Computed properties of HfZr3Cr2Mn6 (R3m)

This crystal was derived from Zr2CrMn3 (R-3m) by replacing 25% of the Zr by Hf in an ordered pattern.

Our DFT code relaxed the cell in PBEsol, with our DFT code's soft PAW datasets, plane waves to 420 eV, Gaussian smearing of 0.1 eV. That geometry also served for LDA (VASP). A copy was also relaxed with the machine-learned potential SevenNet-0.

Computing times, on virtual CPUs of a shared AMD EPYC server
Method | k-points | One run
PBEsol (our DFT code) | 7×7×7 | 2.7 min on 2 CPUs
LDA (VASP) | 7×7×7 | not given
r2SCAN (GPAW) | 7×7×7 | not given
SevenNet-0 | n/a | under 1 s on 1 CPU
PBEsol+DMFT (w2dynamics) | 8×8×8 | not given
One run is the wall time to compute the 12-atom cell from scratch, at fixed geometry with those k-points, plus any analysis of its bands, orbitals and charges, which differs between methods. DMFT's k-points and times are for primitive cells, which can have fewer atoms, and one run covers its bands and all the iterations of its loop.

The formation energy's elemental references include antiferromagnetic fcc Mn. The density of states is a broadened average over interpolated bands, and can be 20% or more from the value at the Fermi level itself. Bulk HfZr3Cr2Mn6 was computed with parallel spins. At its relaxed geometry under PBEsol, one antiparallel start ends within 15 meV per magnetic atom, so the true order is left open.

Method | Formation energy (eV/atom) | Spin moment per atom (μB) | Volume per atom (Å³) | Density of states within 0.4 eV of E_F (states/eV per atom)
PBEsol | −0.208 | 0.33 | 14.01 | 1.04
SevenNet-0 | −0.198 | n/a | 14.57 | n/a
LDA | n/a | 0.24 | n/a | 1.21

It has no band gap in PBEsol, and the states at the Fermi level are mainly Mn d. The hybrid HSE06 in our DFT code has no result, as its electronic state failed the program's own checks. Dynamical mean-field theory (PBEsol+DMFT in w2dynamics; U = 4.5 eV and J = 0.7 eV on Cr d; U = 6 eV and J = 0.76 eV on Mn d) describes the paramagnet at 600 K. Such results depend on U and J. The paramagnet is a Fermi liquid. It has a mass enhancement of 1.7 and unscreened d moments of up to 0.8 μB.

At 0 K, SevenNet-0 finds it unstable, with imaginary vibration at the zone centre (down to 32i cm⁻¹).

data_HfZr3Cr2Mn6
_symmetry_space_group_name_H-M 'R3m'
_symmetry_Int_Tables_number 160
_cell_length_a 5
_cell_length_b 5
_cell_length_c 23.291
_cell_angle_alpha 90
_cell_angle_beta 90
_cell_angle_gamma 120
loop_
_atom_site_label
_atom_site_fract_x
_atom_site_fract_y
_atom_site_fract_z
Cr1 0 0 0.9999
Cr2 0 0 0.5001
Mn1 0.5003 0.0006 0.2497
Mn2 0.1666 0.3332 0.0836
Hf1 0 0 0.813
Zr1 0 0 0.3129
Zr2 0 0 0.6871
Zr3 0 0 0.1871